ZrNbMo2SiGe (Pm)

This crystal was modelled from HfMoSi (Pnma) by replacing 50% of the Hf by Zr in an ordered pattern, then replacing Hf by Nb, then making a 1 + 1 superlattice of Si and Ge (100) planes (on the ordered crystal's own axes).

The geometry is from r2SCAN (our DFT code, 500 eV cutoff) under symmetry constraints. Values from the hybrid HSE06 (our DFT code) and PBEsol (our DFT code) follow a separate relaxation.

Computing times, on virtual CPUs of a shared AMD EPYC server
Method | k-points | One run
r2SCAN (our DFT code) | 9×5×4 | 2.8 min on 1 CPU
r2SCAN (GPAW) | 9×5×4 | not given
PBEsol (our DFT code) | 9×5×4 | 92 s on 1 CPU
TASK (VASP) | 9×5×4 | not given
r2SCAN+D3(BJ)-ATM (our DFT code) | 9×5×4 | 84 s on 1 CPU
HISS (our DFT code) | 9×5×4 | 1.7 min on 8 CPUs
HSE06 (our DFT code) | 9×5×4 | 1.9 min on 8 CPUs
One run is the wall time to compute the 12-atom cell from scratch, at fixed geometry with those k-points, plus any analysis of its bands, orbitals and charges, which differs between methods.

HSE06 tends to make a metal's bands too wide and its moments too large, so a GGA is often nearer to measurement. The density of states is a broadened average over interpolated bands, and can be 20% or more from the value at the Fermi level itself. The k-mesh alone can make changes of about 3% in the density of states, so its trend here is hardly resolved.

Property | Method and value
Formation energy (eV/atom) | r2SCAN gives −0.565, HSE06 gives −0.606, PBEsol gives −0.575
Volume per atom (Å³) | r2SCAN gives 16.47, HSE06 gives 16.26, PBEsol gives 16.14
Density of states within 0.4 eV of E_F (states/eV per atom) | r2SCAN gives 0.57, HSE06 gives 0.46, PBEsol gives 0.61

It has no band gap in r2SCAN, and the states at the Fermi level are mainly Mo d and Nb d. It has none in HISS or HSE06 either.

At 0 K, the machine-learned potential PET-MAD-S 1.6 finds no imaginary vibration in a supercell of 24 atoms.

data_ZrNbMo2SiGe
_symmetry_space_group_name_H-M 'Pm'
_symmetry_Int_Tables_number 6
_cell_length_a 6.902
_cell_length_b 3.482
_cell_length_c 8.222
_cell_angle_alpha 90
_cell_angle_beta 90.01
_cell_angle_gamma 90
loop_
_atom_site_label
_atom_site_fract_x
_atom_site_fract_y
_atom_site_fract_z
Ge1 0.7469 0.5 0.639
Si1 0.2399 0 0.358
Si2 0.7529 0 0.1389
Ge2 0.2585 0.5 0.8597
Mo1 0.6329 0.5 0.9434
Mo2 0.3686 0 0.0657
Mo3 0.8713 0 0.4347
Mo4 0.137 0.5 0.558
Zr1 0.5418 0.5 0.3316
Nb1 0.4531 0 0.6637
Zr2 0.9555 0 0.8361
Nb2 0.0415 0.5 0.1712